Relaxed structures: Ga2Se3

The amount of Ge in Ga2Se3 was varied, by putting it in place of one Ga atom (site 1 of 2) in cells of 30 and 10 atoms. In each cell the atoms and the lattice relaxed.

Ga2Se3 (Cc), relaxed in LDA (CP2K):
{"group": "Cc", "cell": {"a": 6.591, "b": 11.525, "c": 6.588, "beta": 108.93}, "sites": [["Ga", "4a", 0.4708, 0.2513, 0.9948], ["Ga", "4a", 0.499, 0.086, 0.4986], ["Se", "4a", 0.3257, 0.0779, 0.1097], ["Se", "4a", 0.3617, 0.2652, 0.6053], ["Se", "4a", 0.3726, 0.4183, 0.1439]]}

Ge substituting for Ga (site 1 of 2) in Ga2Se3 (Cc), 8.33% Ge, spin-polarized, relaxed in r2SCAN (VASP):
30
Lattice="-1.3076 -5.9183 -6.4156 -1.2607 5.9056 -6.4126 8.8291 0.034 -6.3163" pbc="T T T"
Se 6.444 0.989 -16.776
Se 5.424 -1.009 -13.639
Se 2.134 0.933 -13.544
Se 5.363 2.884 -13.489
Ga 0.792 -0.997 -12.799
Ga 4.382 -2.916 -12.749
Se 1.183 -0.854 -10.38
Se 4.252 0.985 -10.415
Se 4.332 -2.863 -10.288
Se 7.807 -0.908 -10.254
Se 7.556 3.024 -10.321
Se 4.465 5.008 -10.312
Se 0.985 3.082 -10.245
Ga 3.1 -4.869 -9.567
Ga -0.203 1.019 -9.604
Ga 6.428 0.996 -9.561
Ga 6.688 -2.971 -9.525
Ge -0.124 -2.894 -9.507
Ga 3.344 2.958 -9.533
Se 3.27 -0.98 -7.198
Se 0.062 0.898 -7.155
Se -0.083 4.891 -7.235
Se 6.777 0.944 -7.115
Se 3.329 2.905 -7.073
Se -0.035 -3.09 -6.93
Ga -1.261 -1.034 -6.379
Ga 5.452 -0.982 -6.351
Ga -1.107 2.927 -6.427
Ga 2.319 -2.921 -6.285
Se 2.22 1.081 -4.026

Ge substituting for Ga (site 1 of 2) in Ga2Se3 (Cc), 8.33% Ge, spin-polarized, relaxed in PBEsol (GPAW) (doubtful):
30
Lattice="-1.2521 -5.8324 -6.3196 -1.2071 5.8395 -6.3348 8.793 0.0421 -6.2987" pbc="T T T"
Se 6.507 0.975 -16.706
Se 5.415 -0.931 -13.545
Se 2.273 0.939 -13.367
Se 5.381 2.779 -13.339
Ga 4.417 -2.869 -12.618
Ga 0.898 -0.969 -12.623
Se 4.223 0.946 -10.383
Se 4.332 -2.745 -10.162
Se 7.866 -0.876 -10.159
Se 1.377 -0.781 -10.212
Se 7.522 3.07 -10.173
Se 4.579 4.949 -10.192
Se 0.99 3.166 -10.118
Ga 3.145 -4.8 -9.472
Ga 6.698 -2.928 -9.455
Ga -0.11 1.047 -9.485
Ga 6.412 0.993 -9.49
Ge -0.036 -2.808 -9.433
Ga 3.356 2.942 -9.446
Se 3.253 -0.923 -7.17
Se -0.048 4.876 -7.169
Se 0.164 0.895 -7.03
Se 6.817 0.92 -7.048
Se 3.301 2.791 -6.989
Se -0.054 -3.117 -6.896
Ga -1.216 -1.023 -6.304
Ga 5.446 -0.986 -6.303
Ga -1.056 2.905 -6.306
Ga 2.309 -2.882 -6.236
Se 2.201 1.022 -4.033

Ge substituting for Ga (site 1 of 2) in Ga2Se3 (Cc), 8.33% Ge, spin-polarized, relaxed in LDA (CP2K) (doubtful):
30
Lattice="-1.2284 -5.759 -6.2488 -1.1881 5.7695 -6.2662 8.7102 0.0396 -6.2428" pbc="T T T"
Se 6.462 0.968 -16.546
Se 5.372 -0.917 -13.409
Se 2.274 0.931 -13.222
Se 5.335 2.732 -13.203
Ga 4.38 -2.836 -12.487
Ga 0.912 -0.957 -12.485
Se 4.199 0.935 -10.285
Se 4.294 -2.699 -10.055
Se 7.808 -0.862 -10.059
Se 1.389 -0.769 -10.096
Se 7.444 3.056 -10.069
Se 4.556 4.884 -10.086
Se 0.986 3.139 -10.012
Ga 3.135 -4.744 -9.373
Ga 6.637 -2.889 -9.362
Ga -0.093 1.035 -9.382
Ga 6.368 0.986 -9.396
Ga 3.327 2.904 -9.35
Ge -0.018 -2.779 -9.336
Se 3.228 -0.908 -7.101
Se -0.037 4.819 -7.1
Se 6.763 0.908 -6.975
Se 0.176 0.889 -6.949
Se 3.265 2.741 -6.917
Se -0.057 -3.093 -6.822
Ga 2.285 -2.846 -6.175
Ga -1.193 -1.008 -6.238
Ga 5.402 -0.978 -6.242
Ga -1.045 2.874 -6.232
Se 2.188 1 -4.002

Ge substituting for Ga (site 1 of 2) in Ga2Se3 (Cc), 25% Ge, relaxed in r2SCAN (VASP):
10
Lattice="1.7802 -0.0587 -6.4689 -6.7529 -0.0709 -0.3927 -3.3132 5.8738 -0.119" pbc="T T T"
Ga -4.858 4.759 -6.753
Se -4.77 0.936 -4.305
Se -4.589 4.88 -4.309
Se -1.415 2.96 -4.207
Ga -2.574 0.959 -3.431
Ge -5.846 2.86 -3.4
Se -8.736 4.801 -1.328
Se -2.027 0.871 -1.022
Se -5.383 2.81 -0.87
Ga -3.049 2.928 -0.157

Ge substituting for Ga (site 1 of 2) in Ga2Se3 (Cc), 25% Ge, relaxed in PBEsol (GPAW):
10
Lattice="1.7433 -0.0712 -6.4105 -6.6475 -0.059 -0.3989 -3.2716 5.812 -0.1135" pbc="T T T"
Ga -4.778 4.691 -6.684
Se -4.762 0.902 -4.305
Se -1.445 3.004 -4.152
Se -4.477 4.836 -4.241
Ga -2.562 0.955 -3.398
Ge -5.799 2.848 -3.357
Se -8.597 4.786 -1.396
Se -1.908 0.854 -1.007
Se -5.339 2.694 -0.839
Ga -2.994 2.891 -0.161

Ge substituting for Ga (site 1 of 2) in Ga2Se3 (Cc), 25% Ge, relaxed in LDA (CP2K):
10
Lattice="1.8109 -0.0449 -6.3402 -6.5951 -0.0532 -0.3095 -3.2497 5.7348 -0.0948" pbc="T T T"
Ga -4.672 4.657 -6.559
Se -4.664 0.88 -4.212
Se -1.399 3.006 -4.064
Se -4.333 4.81 -4.143
Ga -2.475 0.953 -3.331
Ge -5.662 2.829 -3.286
Se -8.572 4.736 -1.273
Se -1.896 0.85 -0.943
Se -5.327 2.639 -0.771
Ga -3.002 2.856 -0.117
